Computed properties of PtSbSe (P3m1)

This crystal was modelled from PtSbSe (P213) by relaxing it anew from a structure of space group P3m1.

How was it computed?
VASP relaxed the cell in PBEsol, with PBE PAW potentials (Se, Sb, Pt), a 450 eV cutoff, Gaussian smearing of 0.1 eV. A copy was also relaxed with the machine-learned potential PET-OMAD-S, r2SCAN (VASP) and MS-PBEl (VASP).

Computing times, on virtual CPUs of a shared Intel Xeon server
Method | k-points | One run
PBEsol (VASP) | 11×11×8 | 26 s on 1 CPU
r2SCAN (VASP) | 11×11×8 | 86 s on 1 CPU
MS-PBEl (VASP) | 11×11×8 | 67 s on 1 CPU
PET-OMAD-S | n/a | under 1 s on 1 CPU
One run is the wall time to compute the 3-atom cell from scratch, at fixed geometry with those k-points, plus any analysis of its bands, orbitals and charges, which differs between methods.

MS-PBEl is a meta-GGA “made simple”, meant for molecules on metals. The density of states is a broadened average over interpolated bands, and can be 20% or more from the value at the Fermi level itself.

What does the calculation predict?
Property | PBEsol | PET-OMAD-S | r2SCAN | MS-PBEl
Formation energy (eV/atom) | −0.378 | −0.381 | −0.396 | −0.338
Volume per atom (Å³) | 21.31 | 21.58 | 22.07 | 21.75
Bulk modulus (GPa) | 71 | 70 | n/a | n/a
Density of states at E_F (states/eV per atom) | 0.45 | n/a | 0.41 | 0.44
Shear modulus (GPa) | 16 | 21 | n/a | n/a
Debye temperature from elasticity (K) | 154 | 174 | n/a | n/a

It has no band gap in PBEsol.

What has been measured?
A sample of this composition has been made, with a cell that fits P213 (quoted by Garcia i Sobany, 2009).

What is known of its stability?
At 0 K, PBEsol finds no imaginary vibration at the zone centre, though r2SCAN finds almost no stiffness against one strain. In PBEsol another structure, of space group P213, lies 77 meV/atom lower.

Where are the atoms?
data_PtSbSe
_symmetry_space_group_name_H-M 'P3m1'
_symmetry_Int_Tables_number 156
_cell_length_a 3.88
_cell_length_b 3.88
_cell_length_c 4.904
_cell_angle_alpha 90
_cell_angle_beta 90
_cell_angle_gamma 120
loop_
_atom_site_label
_atom_site_fract_x
_atom_site_fract_y
_atom_site_fract_z
Se1 0.6667 0.3333 0.7351
Sb1 0.3333 0.6667 0.28
Pt1 0 0 0.9976